Crystal record: YGa3Al2 (P-3m1)

The starting structure is a calculated one from the Alexandria database (agm003432920).

How was it computed?
We optimised the atoms and lattice with plane-wave r2SCAN in our DFT code, keeping the symmetry. For comparison we relaxed it with PBEsol (our DFT code) and the machine-learned potential MACE-MPA-0.

Computing times, on virtual CPUs of a shared AMD EPYC server
Method | k-points | One run
r2SCAN (our DFT code) | 9×9×6 | 35 s on 1 CPU
r2SCAN (VASP) | 9×9×6 | not given
PBEsol (our DFT code) | 9×9×6 | 22 s on 1 CPU
v2-sregTM (VASP) | 9×9×6 | not given
r2SCAN+SOC (our DFT code) | 9×9×6 | 58 s on 1 CPU
HSE06 (our DFT code) | 9×9×6 | 35 s on 6 CPUs
MACE-MPA-0 | n/a | under 1 s on 1 CPU
One run is the wall time to compute the 6-atom cell from scratch, at fixed geometry with those k-points, plus any analysis of its bands, orbitals and charges, which differs between methods.

The density of states is a broadened average over interpolated bands, and can be 20% or more from the value at the Fermi level itself.

Where are the atoms?
data_YGa3Al2
_symmetry_space_group_name_H-M 'P-3m1'
_symmetry_Int_Tables_number 164
_cell_length_a 4.52
_cell_length_b 4.52
_cell_length_c 6.262
_cell_angle_alpha 90
_cell_angle_beta 90
_cell_angle_gamma 120
loop_
_atom_site_label
_atom_site_fract_x
_atom_site_fract_y
_atom_site_fract_z
Al1 0.6667 0.3333 0.3081
Ga1 0 0 0.5
Ga2 0.3333 0.6667 0.2578
Y1 0 0 0

What is known of its stability?
At 0 K, PBEsol finds no imaginary vibration at the zone centre.

What does the calculation predict?
Property | r2SCAN | PBEsol | MACE-MPA-0
Formation energy (eV/atom) | −0.335 | −0.358 | −0.306
Volume per atom (Å³) | 18.47 | 18.18 | 19.11
Bulk modulus (GPa) | n/a | 78 | 73
Density of states at E_F (states/eV per atom) | 0.20 | 0.21 | n/a
Highest phonon at Γ (cm⁻¹) | n/a | 269 | 242

It has no band gap in r2SCAN. It has none in HSE06 either.